Hexagonal ZnPbGe4N2 from first principles

The starting structure is that of Ti2AlN (P6_3/mmc), with Ti replaced by Ge and Al replaced by equal parts of Zn and Pb in one ordered arrangement.

How was it computed?
Our DFT code relaxed the cell in r2SCAN+rVV10, with our DFT code's soft PAW datasets, plane waves to 500 eV, Gaussian smearing of 0.1 eV. A copy was also relaxed with rVV10 (our DFT code).

Computing times, on virtual CPUs of a shared Intel Xeon server
Method | k-points | One run
r2SCAN+rVV10 (our DFT code) | 13×13×2 | 2.1 min on 2 CPUs
r2SCAN+rVV10 (VASP) | 13×13×2 | not given
rVV10 (our DFT code) | 13×13×2 | 2.7 min on 2 CPUs
r2SCAN-L (VASP) | 13×13×2 | not given
r2SCAN (our DFT code) | 13×13×2 | 88 s on 1 CPU
HSE06 (our DFT code) | 11×11×2 | 7.4 min on 4 CPUs
One run is the wall time to compute the 8-atom cell from scratch, at fixed geometry with those k-points, plus any analysis of its bands, orbitals and charges, which differs between methods.

A machine-learned potential finds that this structure, once disturbed, distorts and gains at least 91 meV per atom. The density of states is a broadened average over interpolated bands, and can be 20% or more from the value at the Fermi level itself.

What does the calculation predict?
Method | Formation energy (eV/atom) | Volume per atom (Å³) | Density of states at E_F (states/eV per atom)
r2SCAN+rVV10 | 0.379 | 17.59 | 0.37
rVV10 | 0.340 | 18.38 | 0.38

It has no band gap in r2SCAN+rVV10, and the states at the Fermi level are mainly Ge p and N p. It has none in HSE06 either.

What is known of its stability?
In r2SCAN+rVV10 it is unstable against its elements.

Where are the atoms?
data_ZnPbGe4N2
_symmetry_space_group_name_H-M 'P-6m2'
_symmetry_Int_Tables_number 187
_cell_length_a 3.075
_cell_length_b 3.075
_cell_length_c 17.191
_cell_angle_alpha 90
_cell_angle_beta 90
_cell_angle_gamma 120
loop_
_atom_site_label
_atom_site_fract_x
_atom_site_fract_y
_atom_site_fract_z
N1 0.3333 0.6667 0.2948
Zn1 0 0 0
Ge1 0.6667 0.3333 0.1196
Ge2 0 0 0.3352
Pb1 0.6667 0.3333 0.5